Relaxed structures: Sc2CuGa2

One point defect at a time was put into Sc2CuGa2: Sc vacancy; Cu vacancy; Sc-on-Ga antisite. The perfect cell has 30 atoms. Its lattice was held, and the atoms relaxed.

A neutral Sc vacancy in Sc2CuGa2 (P4/mbm), 30-atom cell, relaxed in r2SCAN:
{"group": "Amm2", "cell": {"a": 12.669, "b": 9.167, "c": 9.167}, "sites": [["Cu", "4e", 0.5, 0.249, 0.2508], ["Cu", "8f", 0.184, 0.2473, 0.2497], ["Ga", "2b", 0.5, 0, 0.1357], ["Ga", "2b", 0.5, 0, 0.8607], ["Ga", "4c", 0.1516, 0, 0.8446], ["Ga", "4c", 0.1649, 0, 0.1362], ["Ga", "4e", 0.5, 0.1386, 0.5026], ["Ga", "8f", 0.1657, 0.1367, 0.5014], ["Sc", "2a", 0, 0, 0.3431], ["Sc", "4c", 0.3317, 0, 0.6687], ["Sc", "4c", 0.3351, 0, 0.3308], ["Sc", "4d", 0, 0.1691, 0.0118], ["Sc", "8f", 0.332, 0.1682, 0.9992]]}

A neutral Sc vacancy in Sc2CuGa2 (P4/mbm), 30-atom cell, relaxed in PBEsol:
{"group": "Amm2", "cell": {"a": 12.561, "b": 9.1, "c": 9.1}, "sites": [["Cu", "4e", 0.5, 0.2489, 0.2511], ["Cu", "8f", 0.1834, 0.2467, 0.2503], ["Ga", "2b", 0.5, 0, 0.1362], ["Ga", "2b", 0.5, 0, 0.8607], ["Ga", "4c", 0.1437, 0, 0.838], ["Ga", "4c", 0.1652, 0, 0.1343], ["Ga", "4e", 0.5, 0.1387, 0.5026], ["Ga", "8f", 0.166, 0.1368, 0.5024], ["Sc", "2a", 0, 0, 0.342], ["Sc", "4c", 0.3315, 0, 0.6696], ["Sc", "4c", 0.3344, 0, 0.3305], ["Sc", "4d", 0, 0.1709, 0.0166], ["Sc", "8f", 0.3319, 0.1681, 0.9991]]}

A neutral Cu vacancy in Sc2CuGa2 (P4/mbm), 30-atom cell, relaxed in r2SCAN:
{"group": "P4/m", "cell": {"a": 6.482, "c": 12.669}, "sites": [["Cu", "1c", 0.5, 0.5, 0], ["Cu", "2g", 0, 0, 0.3335], ["Cu", "2h", 0.5, 0.5, 0.3219], ["Ga", "4j", 0.1368, 0.3566, 0], ["Ga", "8l", 0.1377, 0.359, 0.3341], ["Sc", "4k", 0.1657, 0.6688, 0.5], ["Sc", "8l", 0.1746, 0.6586, 0.1676]]}

A neutral Cu vacancy in Sc2CuGa2 (P4/mbm), 30-atom cell, relaxed in PBEsol:
{"group": "P4/m", "cell": {"a": 6.434, "c": 12.561}, "sites": [["Cu", "1c", 0.5, 0.5, 0], ["Cu", "2g", 0, 0, 0.3304], ["Cu", "2h", 0.5, 0.5, 0.3241], ["Ga", "4j", 0.1363, 0.3553, 0], ["Ga", "8l", 0.1379, 0.3592, 0.3343], ["Sc", "4k", 0.1669, 0.6678, 0.5], ["Sc", "8l", 0.1733, 0.6604, 0.168]]}

A neutral Sc-on-Ga antisite in Sc2CuGa2 (P4/mbm), 30-atom cell, relaxed in r2SCAN:
{"group": "Amm2", "cell": {"a": 12.669, "b": 9.167, "c": 9.167}, "sites": [["Cu", "4d", 0, 0.2239, 0.2652], ["Cu", "8f", 0.3436, 0.2464, 0.7448], ["Ga", "2a", 0, 0, 0.1172], ["Ga", "4c", 0.3313, 0, 0.1441], ["Ga", "4c", 0.3371, 0, 0.8678], ["Ga", "4d", 0, 0.1408, 0.5284], ["Ga", "8f", 0.3365, 0.1387, 0.4897], ["Sc", "2a", 0, 0, 0.8258], ["Sc", "2b", 0.5, 0, 0.3289], ["Sc", "2b", 0.5, 0, 0.6672], ["Sc", "4c", 0.1589, 0, 0.3331], ["Sc", "4c", 0.1869, 0, 0.6613], ["Sc", "4e", 0.5, 0.1682, 0.0017], ["Sc", "8f", 0.171, 0.1712, 0.0049]]}

A neutral Sc-on-Ga antisite in Sc2CuGa2 (P4/mbm), 30-atom cell, relaxed in PBEsol:
{"group": "Amm2", "cell": {"a": 12.561, "b": 9.1, "c": 9.1}, "sites": [["Cu", "4d", 0, 0.224, 0.2656], ["Cu", "8f", 0.3419, 0.2462, 0.7446], ["Ga", "2a", 0, 0, 0.1171], ["Ga", "4c", 0.3312, 0, 0.1445], ["Ga", "4c", 0.3372, 0, 0.8677], ["Ga", "4d", 0, 0.1406, 0.5281], ["Ga", "8f", 0.3366, 0.1389, 0.4897], ["Sc", "2a", 0, 0, 0.8256], ["Sc", "2b", 0.5, 0, 0.3289], ["Sc", "2b", 0.5, 0, 0.667], ["Sc", "4c", 0.1591, 0, 0.3331], ["Sc", "4c", 0.1865, 0, 0.6617], ["Sc", "4e", 0.5, 0.168, 0.0023], ["Sc", "8f", 0.1707, 0.1711, 0.0045]]}
